Relaxed structures: Ga7AlAsSb7

One point defect at a time was put into Ga7AlAsSb7: Sb-on-Ga antisite (site 6 of 7); Sb vacancy (site 2 of 7). The perfect cell has 48 atoms. Its lattice was held, and the atoms relaxed.

Ga7AlAsSb7 (R3m), relaxed in PBEsol:
{"group": "R3m", "cell": {"a": 4.289, "c": 84.002}, "sites": [["Al", "3a", 0, 0, 0.4986], ["As", "3a", 0, 0, 0.7811], ["Ga", "3a", 0, 0, 0.0009], ["Ga", "3a", 0, 0, 0.1227], ["Ga", "3a", 0, 0, 0.2499], ["Ga", "3a", 0, 0, 0.3764], ["Ga", "3a", 0, 0, 0.6254], ["Ga", "3a", 0, 0, 0.7518], ["Ga", "3a", 0, 0, 0.8744], ["Sb", "3a", 0, 0, 0.0323], ["Sb", "3a", 0, 0, 0.1544], ["Sb", "3a", 0, 0, 0.2813], ["Sb", "3a", 0, 0, 0.4078], ["Sb", "3a", 0, 0, 0.5303], ["Sb", "3a", 0, 0, 0.6568], ["Sb", "3a", 0, 0, 0.9058]]}

A neutral Sb-on-Ga antisite (site 6 of 7) in Ga7AlAsSb7 (R3m), 48-atom cell, spin-polarized, relaxed in PBEsol:
48
Lattice="6.4341 -3.7148 0 0 7.4295 0 2.1447 1.2383 28.0007" pbc="T T T"
Sb 6.432 -1.24 0.886
Sb 4.287 2.475 0.855
Sb 2.142 6.189 0.855
Ga 6.433 -1.239 3.52
Ga 4.288 2.476 3.495
Ga 2.143 6.19 3.495
Sb 2.147 1.234 4.384
Sb 6.431 1.242 4.384
Sb 4.284 4.95 4.384
Ga 2.146 1.235 7.019
Ga 6.432 1.241 7.019
Ga 4.288 4.952 7.019
Sb 4.29 -0.002 7.906
Sb 2.142 3.713 7.896
Sb 6.433 3.716 7.906
Ga 4.29 -0.001 10.54
Ga 2.143 3.714 10.526
Ga 6.434 3.715 10.54
Sb 6.436 -1.237 11.426
Sb 4.284 2.478 11.424
Sb 2.143 6.186 11.424
Al 6.442 -1.234 14.082
Al 4.282 2.48 14.08
Al 2.144 6.183 14.08
Sb 2.145 1.228 14.985
Sb 6.425 1.244 14.985
Sb 4.298 4.958 14.983
Ga 2.155 1.203 17.633
Ga 6.409 1.265 17.633
Ga 4.339 4.981 17.629
As 2.151 3.719 18.055
As 4.293 0.001 18.342
As 6.437 3.717 18.342
Ga 4.29 -0.001 20.776
Sb 2.146 3.715 20.788
Ga 6.434 3.716 20.776
Sb 6.245 -1.347 21.845
Sb 4.479 2.367 21.842
Sb 2.144 6.41 21.842
Ga 6.421 -1.246 24.479
Ga 4.298 2.47 24.476
Ga 2.143 6.202 24.476
Sb 2.142 1.246 25.341
Sb 6.44 1.232 25.341
Sb 4.278 4.946 25.342
Ga 8.577 -2.467 27.986
Ga 6.442 1.232 27.986
Ga 4.278 4.946 27.986

A neutral Sb-on-Ga antisite (site 6 of 7) in Ga7AlAsSb7 (R3m), 48-atom cell, spin-polarized, relaxed in r2SCAN:
48
Lattice="6.4561 -3.7274 0 0 7.4548 0 2.152 1.2425 28.1018" pbc="T T T"
Ga 6.455 -3.717 0.001
Ga 4.313 -0.006 0.001
Ga 2.141 3.721 0
Sb 6.455 -1.243 0.903
Sb 4.303 2.485 0.873
Sb 2.151 6.211 0.873
Ga 6.457 -1.242 3.542
Ga 4.304 2.486 3.519
Ga 2.152 6.212 3.519
Sb 2.156 1.239 4.409
Sb 6.455 1.247 4.409
Sb 4.302 4.969 4.409
Ga 2.154 1.238 7.052
Ga 6.453 1.247 7.052
Ga 4.305 4.97 7.052
Sb 4.305 -0.001 7.94
Sb 2.151 3.727 7.921
Sb 6.456 3.729 7.94
Ga 4.305 0 10.582
Ga 2.152 3.727 10.555
Ga 6.457 3.728 10.582
Sb 6.464 -1.238 11.464
Sb 4.296 2.49 11.462
Sb 2.152 6.203 11.462
Al 6.473 -1.233 14.126
Al 4.287 2.495 14.124
Al 2.152 6.192 14.124
Sb 2.152 1.216 15.019
Sb 6.433 1.256 15.019
Sb 4.327 4.983 15.02
Ga 2.154 1.194 17.675
Ga 6.415 1.268 17.675
Ga 4.348 4.995 17.676
As 2.154 3.728 17.94
As 4.305 0.001 18.438
As 6.458 3.728 18.438
Sb 2.15 3.726 20.756
Ga 4.303 0 20.889
Ga 6.456 3.727 20.889
Sb 6.307 -1.328 21.937
Sb 4.45 2.401 21.935
Sb 2.152 6.381 21.935
Ga 6.444 -1.249 24.574
Ga 4.315 2.478 24.573
Ga 2.152 6.225 24.573
Sb 6.465 1.237 25.453
Sb 2.152 1.253 25.453
Sb 4.294 4.964 25.452

A neutral Sb vacancy (site 2 of 7) in Ga7AlAsSb7 (R3m), 48-atom cell, relaxed in PBEsol:
47
Lattice="6.4341 -3.7148 0 0 7.4295 0 2.1447 1.2383 28.0007" pbc="T T T"
Ga 4.281 0.004 0.143
Ga 2.129 3.706 0.144
Ga 6.433 3.706 0.143
Sb 6.394 -1.262 1.107
Sb 4.281 2.508 1.108
Sb 2.168 6.169 1.108
Ga 6.208 -1.369 3.807
Ga 4.285 2.73 3.808
Ga 2.362 6.061 3.808
Sb 2.14 1.236 4.448
Sb 6.43 1.236 4.448
Ga 4.291 4.954 5.269
Ga 2.15 1.241 7.084
Ga 6.439 1.242 7.084
Sb 4.294 -0.313 7.665
Sb 2.426 3.877 7.662
Sb 6.165 3.875 7.665
Ga 4.298 -0.053 10.338
Ga 2.203 3.748 10.334
Ga 6.393 3.749 10.338
Sb 6.473 -1.216 11.308
Sb 4.297 2.447 11.307
Sb 2.123 6.212 11.307
Al 6.453 -1.227 14.011
Al 4.295 2.465 14.009
Al 2.137 6.202 14.009
Sb 4.294 4.956 14.943
Sb 2.151 1.241 14.983
Sb 6.44 1.242 14.983
Ga 4.291 4.954 17.647
Ga 2.147 1.239 17.672
Ga 6.436 1.24 17.672
As 4.292 -0.002 18.405
As 2.146 3.716 18.404
As 6.434 3.718 18.405
Ga 4.291 -0.006 20.884
Ga 2.142 3.713 20.885
Ga 6.43 3.719 20.884
Sb 4.287 2.473 21.829
Sb 2.141 6.191 21.829
Sb 6.433 -1.239 21.851
Ga 6.429 -1.241 24.533
Ga 4.284 2.473 24.498
Ga 2.139 6.188 24.498
Sb 2.151 1.228 25.46
Sb 6.428 1.249 25.46
Sb 4.271 4.942 25.46
